Trigonal TaCrC from first principles

TaCrC was built from HfCrC (P3m1; itself made from Nb2C by substitution) by replacing Hf by Ta.

Our DFT code relaxed the cell in r2SCAN, with our DFT code's soft PAW datasets, plane waves to 500 eV, Gaussian smearing of 0.1 eV. A copy was also relaxed with the hybrid HSE06 (our DFT code), PBEsol (our DFT code) and the machine-learned potential MACE-MPA-0.

Computing times, on virtual CPUs of a shared Intel Xeon server
Method | k-points | One run
r2SCAN (our DFT code) | 14×14×8 | 1.8 min on 1 CPU
PBEsol (our DFT code) | 14×14×8 | 68 s on 1 CPU
TPSS (Quantum ESPRESSO) | 14×14×8 | not given
rMS-RPBEl (VASP) | 14×14×8 | not given
HSE12 (our DFT code) | 11×11×7 | 2.5 min on 2 CPUs
HSE06 (our DFT code) | 11×11×7 | 2.1 min on 2 CPUs
RPA@PBEsol (VASP) | n/a | not given
MACE-MPA-0 | n/a | under 1 s on 1 CPU
PBEsol+DMFT (w2dynamics) | 22×22×12 | not given
One run is the wall time to compute the 3-atom cell from scratch, at fixed geometry with those k-points, plus any analysis of its bands, orbitals and charges, which differs between methods. The RPA's time for a cell covers about twenty starts of its program, on the primitive cell and several k-meshes, which count as one run. DMFT's k-points and times are for primitive cells, which can have fewer atoms, and one run covers its bands and all the iterations of its loop.

The properties listed below are for a state with no moment on Cr. The formation energy's elemental references include diamond-cubic C. The Fermi velocity is from interpolated bands, which at times puts it 10 to 20% too low. HSE06 tends to make a metal's bands too wide and its moments too large, so a GGA is often nearer to measurement. The density of states is a broadened average over interpolated bands, and can be 20% or more from the value at the Fermi level itself.

Property | r2SCAN | HSE06 | PBEsol | MACE-MPA-0
Formation energy (eV/atom) | −0.251 | 0.027 | −0.332 | −0.304
Volume per atom (Å³) | 11.78 | 11.60 | 11.61 | 11.92
Bulk modulus (GPa) | n/a | 272 | 258 | 222
Density of states at E_F (states/eV per atom) | 0.43 | 0.29 | 0.43 | n/a
Shear modulus (GPa) | n/a | 153 | 145 | 97
Debye temperature from elasticity (K) | n/a | 529 | 516 | 426
Highest phonon at Γ (cm⁻¹) | 658 | 690 | 685 | 505
Mean Fermi velocity (10⁵ m/s) | 4.0 | 5.5 | 4.0 | n/a

It has no band gap in r2SCAN, and the states at the Fermi level are mainly Cr d. It has none in HSE12 or HSE06 either. Dynamical mean-field theory (PBEsol+DMFT in w2dynamics; U = 4.5 eV and J = 0.7 eV on Cr d) describes the paramagnet at 600 K. Such results depend on U and J. The paramagnet is a Fermi liquid. It has a mass enhancement of 1.2 and no large unscreened d moment.

At 0 K, r2SCAN finds no imaginary vibration at the zone centre. The RPA's numerical error is about 5 meV per atom in a crystal with a clear gap and 15 in one without (40 in a magnetic metal), or at times three times that, so it doesn't resolve smaller differences. Its formation energies count from magnetic elements whose own energies can be 0.1 to 0.2 eV per atom off. In RPA@PBEsol (VASP), at the r2SCAN geometry and so with some strain energy, this crystal's formation energy from the elements is −0.332 eV/atom.

Trigonal, P3m1 (No. 156), with a = 3.000 Å, c = 4.535 Å
C 1a (0, 0, 0.024)
Cr 1b (1/3, 2/3, 0.238)
Ta 1c (2/3, 1/3, 0.738)